Computed properties of K4SrCd3Bi4 (I-42m)

This crystal was built from KSrSb (P4/nmm) by replacing Sb by Bi, then replacing 75% of the Sr by Cd in an ordered pattern.

Structure relaxed by r2SCAN in the program VASP. Also run on that structure: G0W0@r2SCAN (VASP). Relaxed separately: PBEsol (VASP).

Computing times, on virtual CPUs of a shared Intel Xeon server
Method | k-points | One run
r2SCAN (VASP) | 3×3×3 | 5.2 min on 2 CPUs
PBEsol (VASP) | 3×3×3 | 5.1 min on 1 CPU
HSE06 (VASP) | 2×2×2 | 3.6 min on 12 CPUs
G0W0@r2SCAN (VASP) | 2×2×2 | 65 min on 16 CPUs
evGW0@r2SCAN (VASP) | 2×2×2 | 71 min on 16 CPUs
One run is the wall time to compute the 12-atom cell from scratch, at fixed geometry with those k-points, plus any analysis of its bands, orbitals and charges, which differs between methods.

The G0W0@r2SCAN gap is rough, as its basis and k-mesh aren't fully converged. Spin-orbit coupling is left out of the properties listed below, though the crystal holds Bi.

Band gap (eV): r2SCAN gives 0.34, G0W0@r2SCAN gives 0.48, PBEsol gives 0.02
Formation energy (eV/atom): r2SCAN gives −0.542, PBEsol gives −0.413
Volume per atom (Å³): r2SCAN gives 36.54, PBEsol gives 35.42
Bulk modulus (GPa): r2SCAN gives 20, PBEsol gives 19
Harmonic-mean electron mass (m_e): r2SCAN gives 0.058

In r2SCAN the gap is direct in this ordered cell; the valence edge is mainly Bi p; the conduction edge is mainly Cd s, Bi s and Bi p. The self-consistent evGW0@r2SCAN in the program VASP gives a band gap of 0.48 eV.

At 0 K, PBEsol finds no imaginary vibration at the zone centre. Its r2SCAN energy of mixing from KSrBi and KCdBi in the P4/nmm structure is −6 meV/atom.

{"space_group": "I-42m (No. 121)", "abc_angstrom": [7.232, 7.232, 16.769], "angles": [90, 90, 90], "sites": [["K", "8i", 0.261, 0.261, 0.1721], ["Cd", "4c", 0, 0.5, 0], ["Sr", "2a", 0, 0, 0], ["Cd", "2b", 0, 0, 0.5], ["Bi", "8i", 0.2379, 0.2379, 0.3926]]}